Relaxed structures: AlP

In strained AlP, one P atom in 16 was replaced by S, Ge or Te. All runs used one cell of 32 atoms, in which the atoms and the lattice normal to the strained plane relaxed.

AlP (Imm2), under +0.8% of biaxial strain in the (110) plane, relaxed in PBE (VASP):
{"group": "Imm2", "cell": {"a": 3.875, "b": 3.924, "c": 5.55}, "sites": [["Al", "2a", 0, 0, 0.0009], ["P", "2b", 0, 0.5, 0.2491]]}

S substituting for P in AlP (Imm2), under +0.8% of biaxial strain in the (110) plane, 1 in 16, relaxed in PBE (VASP):
{"group": "Fmm2", "cell": {"a": 15.426, "b": 15.697, "c": 11.099}, "sites": [["Al", "8c", 0, 0.1255, 0.6259], ["Al", "8c", 0, 0.1295, 0.1212], ["Al", "8d", 0.1257, 0, 0.8755], ["Al", "8d", 0.1288, 0, 0.3801], ["Al", "16e", 0.1249, 0.2497, 0.8764], ["Al", "16e", 0.2496, 0.1249, 0.6251], ["P", "4a", 0, 0, 0.7495], ["P", "8b", 0.25, 0.25, 0.2494], ["P", "8c", 0, 0.2497, 0.2503], ["P", "8d", 0.2493, 0, 0.2482], ["P", "16e", 0.1243, 0.1253, 0.499], ["P", "16e", 0.1255, 0.1243, 0.9996], ["S", "4a", 0, 0, 0.2495]]}

Ge substituting for P in AlP (Imm2), under +0.8% of biaxial strain in the (110) plane, 1 in 16, relaxed in PBE (VASP):
{"group": "Fmm2", "cell": {"a": 15.577, "b": 15.697, "c": 11.099}, "sites": [["Al", "8c", 0, 0.1241, 0.6251], ["Al", "8c", 0, 0.1285, 0.1222], ["Al", "8d", 0.1242, 0, 0.8757], ["Al", "8d", 0.1281, 0, 0.3788], ["Al", "16e", 0.1253, 0.2494, 0.3744], ["Al", "16e", 0.2494, 0.1253, 0.1261], ["Ge", "4a", 0, 0, 0.249], ["P", "4a", 0, 0, 0.7497], ["P", "8b", 0.25, 0.25, 0.2497], ["P", "8c", 0, 0.2483, 0.7497], ["P", "8d", 0.2486, 0, 0.7497], ["P", "16e", 0.1257, 0.1258, 0.5012], ["P", "16e", 0.1258, 0.1258, 0.9982]]}

Te substituting for P in AlP (Imm2), under +0.8% of biaxial strain in the (110) plane, 1 in 16, spin-polarized, relaxed in PBE (VASP):
{"group": "Fmm2", "cell": {"a": 15.639, "b": 15.697, "c": 11.099}, "sites": [["Al", "8c", 0, 0.1242, 0.6255], ["Al", "8c", 0, 0.141, 0.1092], ["Al", "8d", 0.1242, 0, 0.8748], ["Al", "8d", 0.1409, 0, 0.3911], ["Al", "16e", 0.1256, 0.2498, 0.3744], ["Al", "16e", 0.2498, 0.1256, 0.1259], ["P", "4a", 0, 0, 0.7499], ["P", "8b", 0.25, 0.25, 0.2499], ["P", "8c", 0, 0.2472, 0.7514], ["P", "8d", 0.2473, 0, 0.7483], ["P", "16e", 0.1256, 0.1272, 0.5026], ["P", "16e", 0.1272, 0.1256, 0.9971], ["Te", "4a", 0, 0, 0.2498]]}
